Crystal record: Co3RhAl4 (Im-3m)

Co3RhAl4 was derived from RuAl (Pm-3m) by replacing 25% of the Ru by Rh in an ordered pattern, then replacing Ru by Co.

How was it computed?
The geometry is from PBE (VASP, 450 eV cutoff) under symmetry constraints. Values from the machine-learned potential PET-OMat-S and r2SCAN (VASP) follow a separate relaxation.

Computing times, on virtual CPUs of a shared server
Method | k-points | One run
PBE (VASP) | 9×9×9 | 45 s on 1 CPU
r2SCAN (VASP) | 9×9×9 | 2.9 min on 1 CPU
PET-OMat-S | n/a | under 1 s on 1 CPU
One run is the wall time to compute the 8-atom cell from scratch, at fixed geometry with those k-points, plus any analysis of its bands, orbitals and charges, which differs between methods.

The density of states is a broadened average over interpolated bands, and can be 20% or more from the value at the Fermi level itself. The properties listed below are for a state with no moment on Co.

Where are the atoms?
{"space_group": "Im-3m (No. 229)", "abc_angstrom": [5.792, 5.792, 5.792], "angles": [90, 90, 90], "sites": [["Al", "8c", 0.25, 0.25, 0.25], ["Rh", "2a", 0, 0, 0], ["Co", "6b", 0, 0, 0.5]]}

What does the calculation predict?
Property | Method and value
Formation energy (eV/atom) | PBE gives −0.701, PET-OMat-S gives −0.699, r2SCAN gives −0.691
Volume per atom (Å³) | PBE gives 12.15, PET-OMat-S gives 12.15, r2SCAN gives 11.81
Bulk modulus (GPa) | PBE gives 183, PET-OMat-S gives 176
Density of states at E_F (states/eV per atom) | PBE gives 0.40, r2SCAN gives 0.33
Shear modulus (GPa) | PBE gives 107, PET-OMat-S gives 92
Debye temperature from elasticity (K) | PBE gives 578, PET-OMat-S gives 537
Highest phonon at Γ (cm⁻¹) | PBE gives 393, PET-OMat-S gives 392

It has no band gap in PBE, and the states at the Fermi level are mainly Co d.

What is known of its stability?
At 0 K, PBE finds no imaginary vibration at the zone centre.